Relaxed structures: TaMoS4

The amount of Sb in TaMoS4 was varied, by putting it in place of one Ta atom in cells of 72, 42 and 24 atoms. In each cell the atoms and the lattice relaxed.

Sb substituting for Ta in TaMoS4 (P-6m2), 8.33% Sb, relaxed in PBE+D3(BJ):
{"group": "P-62m", "cell": {"a": 11.223, "c": 12.029}, "sites": [["Mo", "3g", 0, 0.3333, 0.5], ["Mo", "3g", 0, 0.8332, 0.5], ["Mo", "6k", 0.1666, 0.6665, 0.5], ["S", "2e", 0, 0, 0.3724], ["S", "4h", "1/3", "2/3", 0.3724], ["S", "6i", 0, 0.3276, 0.1299], ["S", "6i", 0, 0.4998, 0.3724], ["S", "6i", 0, 0.821, 0.1342], ["S", "12l", 0.1658, 0.6612, 0.1337], ["S", "12l", 0.1668, 0.3335, 0.3725], ["Sb", "1a", 0, 0, 0], ["Ta", "2c", "1/3", "2/3", 0], ["Ta", "3f", 0, 0.4982, 0], ["Ta", "6j", 0.1677, 0.8248, 0]]}

Sb substituting for Ta in TaMoS4 (P-6m2), 14.3% Sb, relaxed in PBE+D3(BJ):
{"group": "P-6", "cell": {"a": 8.588, "c": 12.052}, "sites": [["Mo", "1d", "1/3", "2/3", 0.5], ["Mo", "3k", 0.0475, 0.238, 0.5], ["Mo", "3k", 0.4762, 0.3809, 0.5], ["S", "2g", 0, 0, 0.3727], ["S", "2h", "1/3", "2/3", 0.1358], ["S", "6l", 0.049, 0.2542, 0.1341], ["S", "6l", 0.1428, 0.7143, 0.3729], ["S", "6l", 0.4288, 0.1429, 0.3728], ["S", "6l", 0.4668, 0.3728, 0.1319], ["Sb", "1a", 0, 0, 0], ["Ta", "3j", 0.1511, 0.7134, 0], ["Ta", "3j", 0.4397, 0.1453, 0]]}

Sb substituting for Ta in TaMoS4 (P-6m2), 25% Sb, relaxed in PBE+D3(BJ):
{"group": "P-6m2", "cell": {"a": 6.539, "c": 12.019}, "sites": [["Mo", "1d", "1/3", "2/3", 0.5], ["Mo", "3k", 0.3333, 0.1667, 0.5], ["S", "2g", 0, 0, 0.373], ["S", "2h", "1/3", "2/3", 0.1282], ["S", "6n", 0.0004, 0.5002, 0.3732], ["S", "6n", 0.3549, 0.1774, 0.1372], ["Sb", "1a", 0, 0, 0], ["Ta", "3j", 0.5049, 0.0098, 0]]}
